Relaxed structures: SnMoS3Se

In SnMoS3Se, every Mo atom was replaced by W or Re. Each began in the structure of SnMoS3Se, and the atoms and the lattice relaxed within its symmetry.

SnMoS3Se (P3m1), unstable to distortion according to a learned potential, relaxed in rev-vdW-DF2 (VASP):
{"group": "P3m1", "cell": {"a": 3.518, "c": 11.834}, "sites": [["Mo", "1c", "2/3", "1/3", 0.1244], ["S", "1a", 0, 0, 0.0047], ["S", "1b", "1/3", "2/3", 0.2438], ["S", "1c", "2/3", "1/3", 0.7609], ["Se", "1a", 0, 0, 0.4857], ["Sn", "1b", "1/3", "2/3", 0.6305]]}

SnWS3Se (P3m1), unstable to distortion according to a learned potential, relaxed in rev-vdW-DF2 (VASP):
{"group": "P3m1", "cell": {"a": 3.516, "c": 11.937}, "sites": [["S", "1a", 0, 0, 0.0052], ["S", "1b", "1/3", "2/3", 0.2418], ["S", "1c", "2/3", "1/3", 0.7605], ["Se", "1a", 0, 0, 0.488], ["Sn", "1b", "1/3", "2/3", 0.631], ["W", "1c", "2/3", "1/3", 0.1236]]}

SnReS3Se (P3m1), spin-polarized, unstable to distortion according to a learned potential, relaxed in rev-vdW-DF2 (VASP):
{"group": "P3m1", "cell": {"a": 3.569, "c": 11.569}, "sites": [["Re", "1c", "2/3", "1/3", 0.1259], ["S", "1a", 0, 0, 0.0128], ["S", "1b", "1/3", "2/3", 0.2387], ["S", "1c", "2/3", "1/3", 0.7609], ["Se", "1a", 0, 0, 0.4828], ["Sn", "1b", "1/3", "2/3", 0.6289]]}
